Relaxed structures: Y6AsSe5

Films of Y6AsSe5 with (010) faces were cut to different thicknesses. Each has the bulk's composition, and bare surfaces. Indices refer to the conventional cell of the ordered crystal (C2/m). On the cubic axes of the simpler crystal in which As and Se aren't told apart, (010) is of the type {110}. The in-plane lattice was held at the bulk's, and all atoms relaxed.

The (010) surface of Y6AsSe5 (C2/m), 6.0 Å film, relaxed in r2SCAN:
12
Lattice="7.0746 0.0062 0 -2.3572 6.6671 0 0 0 17.0838" pbc="T T F"
Se 0 0 6.434
Se 2.359 3.337 6.434
Y 4.722 1.679 6.71
Y -0.005 4.994 6.71
Se 3.537 0.003 8.542
Y 1.157 1.684 8.542
As -1.179 3.334 8.542
Y 3.561 4.989 8.542
Y 4.722 1.679 10.374
Y -0.005 4.994 10.374
Se 0 0 10.649
Se 2.359 3.337 10.649

The (010) surface of Y6AsSe5 (C2/m), 6.0 Å film, relaxed in PBEsol:
12
Lattice="6.9882 0.0079 0 -2.3267 6.5862 0 0 0 17.0838" pbc="T T F"
Se 0 0 6.443
Se 2.331 3.297 6.443
Y 4.661 1.655 6.726
Y 0 4.939 6.726
Se 3.494 0.004 8.542
Y 1.151 1.659 8.542
As -1.163 3.293 8.542
Y 3.51 4.936 8.542
Y 4.661 1.655 10.358
Y 0 4.939 10.358
Se 0 0 10.64
Se 2.331 3.297 10.64

The (010) surface of Y6AsSe5 (C2/m), 12.1 Å film, relaxed in r2SCAN:
24
Lattice="7.0746 0.0062 0 -2.3572 6.6671 0 0 0 23.1331" pbc="T T F"
Se 0 0 6.353
Se 2.359 3.337 6.352
Y 4.699 1.644 6.695
Y 0.019 5.029 6.695
Y 1.146 1.695 8.393
Y 3.572 4.978 8.393
As -1.179 3.334 8.497
Se 3.537 0.003 8.581
Se 0 0 10.515
Y 4.742 1.713 10.476
Se 2.359 3.337 10.535
Y -0.024 4.96 10.476
Se 3.537 0.003 12.598
Se -1.179 3.334 12.618
Y 1.154 1.626 12.657
Y 3.563 5.047 12.657
As 0 0 14.636
Se 2.359 3.337 14.552
Y 4.75 1.645 14.74
Y -0.033 5.029 14.74
Y 1.197 1.696 16.438
Y 3.52 4.978 16.438
Se 3.537 0.003 16.782
Se -1.179 3.334 16.78

The (010) surface of Y6AsSe5 (C2/m), 12.1 Å film, relaxed in PBEsol:
24
Lattice="6.9882 0.0079 0 -2.3267 6.5862 0 0 0 23.1331" pbc="T T F"
Se 0 0 6.408
Se 2.331 3.297 6.406
Y 4.651 1.639 6.761
Y 0.011 4.955 6.761
Y 1.144 1.667 8.451
Y 3.518 4.927 8.451
Se 3.494 0.004 8.612
As -1.163 3.293 8.562
Se 0 0 10.527
Y 4.677 1.682 10.518
Se 2.331 3.297 10.543
Y -0.015 4.912 10.518
Se 3.494 0.004 12.59
Y 1.148 1.619 12.616
Se -1.163 3.293 12.606
Y 3.513 4.975 12.616
Se 2.331 3.297 14.521
As 0 0 14.571
Y 4.681 1.634 14.682
Y -0.02 4.96 14.682
Y 1.174 1.662 16.372
Y 3.487 4.932 16.372
Se 3.494 0.004 16.727
Se -1.163 3.293 16.725

The (010) surface of Y6AsSe5 (C2/m), 18.1 Å film, relaxed in r2SCAN:
36
Lattice="7.0746 0.0062 0 -2.3572 6.6671 0 0 0 29.1825" pbc="T T F"
Se 0 0 6.315
Se 2.359 3.337 6.315
Y 4.696 1.641 6.656
Y 0.021 5.032 6.656
Y 1.147 1.693 8.355
As -1.179 3.334 8.448
Y 3.57 4.98 8.355
Se 3.537 0.003 8.54
Y 4.74 1.717 10.432
Y -0.022 4.957 10.432
Se 0 0 10.483
Se 2.359 3.337 10.51
Se 3.537 0.003 12.526
Se -1.179 3.334 12.548
Y 1.15 1.628 12.629
Y 3.568 5.045 12.629
As 0 0 14.591
Y 4.78 1.622 14.591
Se 2.359 3.337 14.591
Y -0.062 5.051 14.591
Y 1.15 1.628 16.554
Se -1.179 3.334 16.634
Y 3.568 5.045 16.554
Se 3.537 0.003 16.656
Se 0 0 18.7
Se 2.359 3.337 18.672
Y 4.74 1.717 18.75
Y -0.022 4.957 18.75
Se 3.537 0.003 20.643
As -1.179 3.334 20.734
Y 1.147 1.693 20.827
Y 3.57 4.98 20.827
Y 4.696 1.641 22.527
Y 0.021 5.032 22.527
Se 0 0 22.868
Se 2.359 3.337 22.867

The (010) surface of Y6AsSe5 (C2/m), 18.1 Å film, relaxed in PBEsol:
36
Lattice="6.9882 0.0079 0 -2.3267 6.5862 0 0 0 29.1825" pbc="T T F"
Se 0 0 6.412
Se 2.331 3.297 6.412
Y 4.648 1.634 6.765
Y 0.014 4.96 6.765
Y 1.145 1.665 8.455
Y 3.517 4.929 8.455
Se 3.494 0.004 8.613
As -1.163 3.293 8.555
Se 0 0 10.54
Y 4.675 1.683 10.515
Y -0.014 4.911 10.515
Se 2.331 3.297 10.559
Se 3.494 0.004 12.56
Y 1.146 1.621 12.636
Se -1.163 3.293 12.579
Y 3.516 4.973 12.636
As 0 0 14.591
Y 4.697 1.619 14.591
Se 2.331 3.297 14.591
Y -0.036 4.975 14.591
Y 1.146 1.621 16.546
Y 3.516 4.973 16.546
Se 3.494 0.004 16.622
Se -1.163 3.293 16.604
Se 0 0 18.643
Se 2.331 3.297 18.624
Y 4.675 1.683 18.668
Y -0.014 4.911 18.668
Se 3.494 0.004 20.569
As -1.163 3.293 20.628
Y 1.145 1.665 20.727
Y 3.517 4.929 20.727
Y 4.648 1.634 22.418
Y 0.014 4.96 22.418
Se 0 0 22.77
Se 2.331 3.297 22.771
